Relaxed structures: InAlPSb

In InAlPSb, one Al atom in 9 was replaced by Zn or Pb. All runs used one cell of 36 atoms, in which the atoms and the lattice relaxed.

Zn substituting for Al in InAlPSb (P3m1), 1 in 9, relaxed in r2SCAN (VASP):
{"group": "R3m", "cell": {"a": 12.728, "c": 21.081}, "sites": [["Al", "3a", 0, 0, 0.3929], ["Al", "3a", 0, 0, 0.7261], ["Al", "18c", 0.0022, 0.3344, 0.726], ["In", "9b", 0.2199, 0.1099, 0.2119], ["In", "9b", 0.2218, 0.4437, 0.211], ["In", "9b", 0.222, 0.444, 0.5454], ["P", "3a", 0, 0, 0.1723], ["P", "3a", 0, 0, 0.5052], ["P", "3a", 0, 0, 0.8383], ["P", "18c", 0.0008, 0.3335, 0.8383], ["Sb", "9b", 0.2184, 0.1092, 0.0124], ["Sb", "9b", 0.2218, 0.4437, 0.013], ["Sb", "9b", 0.2221, 0.4442, 0.3456], ["Zn", "3a", 0, 0, 0.0615]]}

Pb substituting for Al in InAlPSb (P3m1), 1 in 9, relaxed in r2SCAN (VASP):
{"group": "R3m", "cell": {"a": 12.895, "c": 21.071}, "sites": [["Al", "3a", 0, 0, 0.0597], ["Al", "3a", 0, 0, 0.7259], ["Al", "18c", 0.0012, 0.3363, 0.393], ["In", "9b", 0.221, 0.442, 0.8749], ["In", "9b", 0.2214, 0.4428, 0.2129], ["In", "9b", 0.2219, 0.111, 0.8786], ["P", "3a", 0, 0, 0.1731], ["P", "3a", 0, 0, 0.5147], ["P", "3a", 0, 0, 0.8391], ["P", "18c", 0.0006, 0.3324, 0.5054], ["Pb", "3a", 0, 0, 0.3873], ["Sb", "9b", 0.2111, 0.4221, 0.0087], ["Sb", "9b", 0.222, 0.111, 0.0138], ["Sb", "9b", 0.222, 0.4439, 0.3476]]}
